Relaxed structures: ZrWCSi

In ZrWCSi, every Zr atom was replaced by Ti, Hf or Ta. Each began in the structure of ZrWCSi, and the atoms and the lattice relaxed within its symmetry.

ZrWCSi (R3m), unstable to distortion according to a learned potential, relaxed in PBEsol (VASP):
{"group": "R3m", "cell": {"a": 3.222, "c": 19.042}, "sites": [["C", "3a", 0, 0, 0.2427], ["Si", "3a", 0, 0, 0.7585], ["W", "3a", 0, 0, 0.521], ["Zr", "3a", 0, 0, 0.9778]]}

ZrWCSi (R3m), unstable to distortion according to a learned potential, relaxed in SOGGA11 (VASP):
{"group": "R3m", "cell": {"a": 3.287, "c": 19.049}, "sites": [["C", "3a", 0, 0, 0.2427], ["Si", "3a", 0, 0, 0.7598], ["W", "3a", 0, 0, 0.5211], ["Zr", "3a", 0, 0, 0.9764]]}

TiWCSi (R3m), unstable to distortion according to a learned potential, relaxed in SOGGA11 (VASP):
{"group": "R3m", "cell": {"a": 3.136, "c": 19.123}, "sites": [["C", "3a", 0, 0, 0.2482], ["Si", "3a", 0, 0, 0.7543], ["Ti", "3a", 0, 0, 0.9745], ["W", "3a", 0, 0, 0.523]]}

HfWCSi (R3m), unstable to distortion according to a learned potential, relaxed in SOGGA11 (VASP):
{"group": "R3m", "cell": {"a": 3.284, "c": 18.912}, "sites": [["C", "3a", 0, 0, 0.2438], ["Hf", "3a", 0, 0, 0.9763], ["Si", "3a", 0, 0, 0.7592], ["W", "3a", 0, 0, 0.5207]]}

TaWCSi (R3m), unstable to distortion according to a learned potential, relaxed in SOGGA11 (VASP):
{"group": "R3m", "cell": {"a": 3.172, "c": 19.26}, "sites": [["C", "3a", 0, 0, 0.2468], ["Si", "3a", 0, 0, 0.7539], ["Ta", "3a", 0, 0, 0.9757], ["W", "3a", 0, 0, 0.5236]]}

TiWCSi (R3m), held on the lattice of ZrWCSi, relaxed in r2SCAN (VASP):
{"group": "R3m", "cell": {"a": 3.272, "c": 18.841}, "sites": [["C", "3a", 0, 0, 0.2477], ["Si", "3a", 0, 0, 0.7562], ["Ti", "3a", 0, 0, 0.972], ["W", "3a", 0, 0, 0.5241]]}

TiWCSi (R3m), held on the lattice of ZrWCSi, relaxed in PBEsol (VASP):
{"group": "R3m", "cell": {"a": 3.222, "c": 19.041}, "sites": [["C", "3a", 0, 0, 0.2483], ["Si", "3a", 0, 0, 0.755], ["Ti", "3a", 0, 0, 0.9721], ["W", "3a", 0, 0, 0.5245]]}

TiWCSi (R3m), held on the lattice of ZrWCSi, relaxed in SOGGA11 (VASP):
{"group": "R3m", "cell": {"a": 3.288, "c": 19.046}, "sites": [["C", "3a", 0, 0, 0.7536], ["Si", "3a", 0, 0, 0.2432], ["Ti", "3a", 0, 0, 0.0278], ["W", "3a", 0, 0, 0.4754]]}
